Relaxed structures: PtNiCu6

In PtNiCu6, every Ni atom was replaced by Rh, Pd or Ag. Each began in the structure of PtNiCu6, and the atoms and the lattice relaxed within its symmetry.

PtNiCu6 (P4/mmm), relaxed in r2SCAN (our DFT code):
{"group": "P4/mmm", "cell": {"a": 3.635, "c": 7.166}, "sites": [["Cu", "1c", 0.5, 0.5, 0], ["Cu", "1d", 0.5, 0.5, 0.5], ["Cu", "4i", 0, 0.5, 0.2386], ["Ni", "1a", 0, 0, 0], ["Pt", "1b", 0, 0, 0.5]]}

PtNiCu6 (P4/mmm), relaxed in AM05 (VASP):
{"group": "P4/mmm", "cell": {"a": 3.619, "c": 7.14}, "sites": [["Cu", "1c", 0.5, 0.5, 0], ["Cu", "1d", 0.5, 0.5, 0.5], ["Cu", "4i", 0, 0.5, 0.2395], ["Ni", "1a", 0, 0, 0], ["Pt", "1b", 0, 0, 0.5]]}

PtNiCu6 (P4/mmm), relaxed in r2SCAN-L (VASP):
{"group": "P4/mmm", "cell": {"a": 3.663, "c": 7.232}, "sites": [["Cu", "1c", 0.5, 0.5, 0], ["Cu", "1d", 0.5, 0.5, 0.5], ["Cu", "4i", 0, 0.5, 0.2385], ["Ni", "1a", 0, 0, 0], ["Pt", "1b", 0, 0, 0.5]]}

PtNiCu6 (P4/mmm), relaxed in r2SCAN+rVV10 (our DFT code):
{"group": "P4/mmm", "cell": {"a": 3.621, "c": 7.133}, "sites": [["Cu", "1c", 0.5, 0.5, 0], ["Cu", "1d", 0.5, 0.5, 0.5], ["Cu", "4i", 0, 0.5, 0.2385], ["Ni", "1a", 0, 0, 0], ["Pt", "1b", 0, 0, 0.5]]}

PtNiCu6 (P4/mmm), relaxed in HSE06 (our DFT code):
{"group": "P4/mmm", "cell": {"a": 3.657, "c": 7.289}, "sites": [["Cu", "1c", 0.5, 0.5, 0], ["Cu", "1d", 0.5, 0.5, 0.5], ["Cu", "4i", 0, 0.5, 0.2399], ["Ni", "1a", 0, 0, 0], ["Pt", "1b", 0, 0, 0.5]]}

PtRhCu6 (P4/mmm), relaxed in AM05 (VASP):
{"group": "P4/mmm", "cell": {"a": 3.652, "c": 7.281}, "sites": [["Cu", "1c", 0.5, 0.5, 0], ["Cu", "1d", 0.5, 0.5, 0.5], ["Cu", "4i", 0, 0.5, 0.2478], ["Pt", "1b", 0, 0, 0.5], ["Rh", "1a", 0, 0, 0]]}

PtRhCu6 (P4/mmm), relaxed in r2SCAN+rVV10 (our DFT code):
{"group": "P4/mmm", "cell": {"a": 3.654, "c": 7.292}, "sites": [["Cu", "1c", 0.5, 0.5, 0], ["Cu", "1d", 0.5, 0.5, 0.5], ["Cu", "4i", 0, 0.5, 0.2477], ["Pt", "1b", 0, 0, 0.5], ["Rh", "1a", 0, 0, 0]]}

PtPdCu6 (P4/mmm), relaxed in AM05 (VASP):
{"group": "P4/mmm", "cell": {"a": 3.663, "c": 7.31}, "sites": [["Cu", "1c", 0.5, 0.5, 0], ["Cu", "1d", 0.5, 0.5, 0.5], ["Cu", "4i", 0, 0.5, 0.2496], ["Pd", "1a", 0, 0, 0], ["Pt", "1b", 0, 0, 0.5]]}

PtPdCu6 (P4/mmm), relaxed in r2SCAN+rVV10 (our DFT code):
{"group": "P4/mmm", "cell": {"a": 3.666, "c": 7.316}, "sites": [["Cu", "1c", 0.5, 0.5, 0], ["Cu", "1d", 0.5, 0.5, 0.5], ["Cu", "4i", 0, 0.5, 0.2494], ["Pd", "1a", 0, 0, 0], ["Pt", "1b", 0, 0, 0.5]]}

PtAgCu6 (P4/mmm), relaxed in AM05 (VASP):
{"group": "P4/mmm", "cell": {"a": 3.694, "c": 7.328}, "sites": [["Ag", "1a", 0, 0, 0], ["Cu", "1c", 0.5, 0.5, 0], ["Cu", "1d", 0.5, 0.5, 0.5], ["Cu", "4i", 0, 0.5, 0.2539], ["Pt", "1b", 0, 0, 0.5]]}

PtAgCu6 (P4/mmm), relaxed in r2SCAN-L (VASP):
{"group": "P4/mmm", "cell": {"a": 3.751, "c": 7.438}, "sites": [["Ag", "1a", 0, 0, 0], ["Cu", "1c", 0.5, 0.5, 0], ["Cu", "1d", 0.5, 0.5, 0.5], ["Cu", "4i", 0, 0.5, 0.2543], ["Pt", "1b", 0, 0, 0.5]]}

PtAgCu6 (P4/mmm), relaxed in r2SCAN+rVV10 (our DFT code):
{"group": "P4/mmm", "cell": {"a": 3.699, "c": 7.333}, "sites": [["Ag", "1a", 0, 0, 0], ["Cu", "1c", 0.5, 0.5, 0], ["Cu", "1d", 0.5, 0.5, 0.5], ["Cu", "4i", 0, 0.5, 0.2538], ["Pt", "1b", 0, 0, 0.5]]}

PtPdCu6 (P4/mmm), held on the lattice of PtNiCu6, relaxed in r2SCAN (our DFT code):
{"group": "P4/mmm", "cell": {"a": 3.635, "c": 7.166}, "sites": [["Cu", "1c", 0.5, 0.5, 0], ["Cu", "1d", 0.5, 0.5, 0.5], ["Cu", "4i", 0, 0.5, 0.2489], ["Pd", "1a", 0, 0, 0], ["Pt", "1b", 0, 0, 0.5]]}

PtPdCu6 (P4/mmm), held on the lattice of PtNiCu6, relaxed in PBEsol (our DFT code):
{"group": "P4/mmm", "cell": {"a": 3.62, "c": 7.14}, "sites": [["Cu", "1c", 0.5, 0.5, 0], ["Cu", "1d", 0.5, 0.5, 0.5], ["Cu", "4i", 0, 0.5, 0.2489], ["Pd", "1a", 0, 0, 0], ["Pt", "1b", 0, 0, 0.5]]}

PtPdCu6 (P4/mmm), held on the lattice of PtNiCu6, relaxed in AM05 (VASP):
{"group": "P4/mmm", "cell": {"a": 3.619, "c": 7.14}, "sites": [["Cu", "1c", 0.5, 0.5, 0], ["Cu", "1d", 0.5, 0.5, 0.5], ["Cu", "4i", 0, 0.5, 0.249], ["Pd", "1a", 0, 0, 0], ["Pt", "1b", 0, 0, 0.5]]}

PtPdCu6 (P4/mmm), held on the lattice of PtNiCu6, relaxed in r2SCAN+rVV10 (our DFT code):
{"group": "P4/mmm", "cell": {"a": 3.621, "c": 7.133}, "sites": [["Cu", "1c", 0.5, 0.5, 0], ["Cu", "1d", 0.5, 0.5, 0.5], ["Cu", "4i", 0, 0.5, 0.2488], ["Pd", "1a", 0, 0, 0], ["Pt", "1b", 0, 0, 0.5]]}

PtPdCu6 (P4/mmm), held on the lattice of PtNiCu6, relaxed in HSE06 (our DFT code):
{"group": "P4/mmm", "cell": {"a": 3.657, "c": 7.289}, "sites": [["Cu", "1c", 0.5, 0.5, 0], ["Cu", "1d", 0.5, 0.5, 0.5], ["Cu", "4i", 0, 0.5, 0.2495], ["Pd", "1a", 0, 0, 0], ["Pt", "1b", 0, 0, 0.5]]}
